MoWIr4Al2 (P4/mmm)

MoWIr4Al2 was derived from WIr2Ga (P4/mmm) by making a 1 + 1 superlattice of W and Mo (110) planes, then replacing Ga by Al.

Method
VASP relaxed the cell in r2SCAN, with PBE PAW potentials (Al, Mo_sv, W_sv, Ir), a 450 eV cutoff, Gaussian smearing of 0.1 eV. A copy was also relaxed with PBEsol (VASP) and the machine-learned potential PET-OMat-S.

Computing times, on virtual CPUs of a shared AMD EPYC server
Method | k-points | One run
r2SCAN (VASP) | 9×9×5 | not given
r2SCAN (GPAW) | 9×9×5 | 2.3 min on 8 CPUs
PBEsol (VASP) | 9×9×5 | not given
TM (VASP) | 9×9×5 | not given
PET-OMat-S | n/a | under 1 s on 1 CPU
One run is the wall time to compute the 8-atom cell from scratch, at fixed geometry with those k-points, plus any analysis of its bands, orbitals and charges, which differs between methods.

The density of states is a broadened average over interpolated bands, and can be 20% or more from the value at the Fermi level itself.

Structure
The crystal is tetragonal (P4/mmm). Its primitive cell in POSCAR format:
MoWIr4Al2
1.0
0 4.0168 0
0 0 4.0168
7.0184 0 0
Al Mo W Ir
2 1 1 4
Direct
0.5 0 0.5
0 0.5 0.5
0.5 0 0
0 0.5 0
0 0 0.7317
0.5 0.5 0.7317
0 0 0.2683
0.5 0.5 0.2683

Stability
At 0 K, PET-OMat-S finds no imaginary vibration in a supercell of 32 atoms.

Properties
Method | Formation energy (eV/atom) | Volume per atom (Å³) | Bulk modulus (GPa) | Density of states at E_F (states/eV per atom)
r2SCAN | −0.689 | 14.16 | n/a | 0.26
PBEsol | −0.630 | 14.02 | n/a | 0.29
PET-OMat-S | −0.624 | 14.40 | 266 | n/a

It has no band gap in r2SCAN, and the states at the Fermi level are mainly Ir d and Mo d.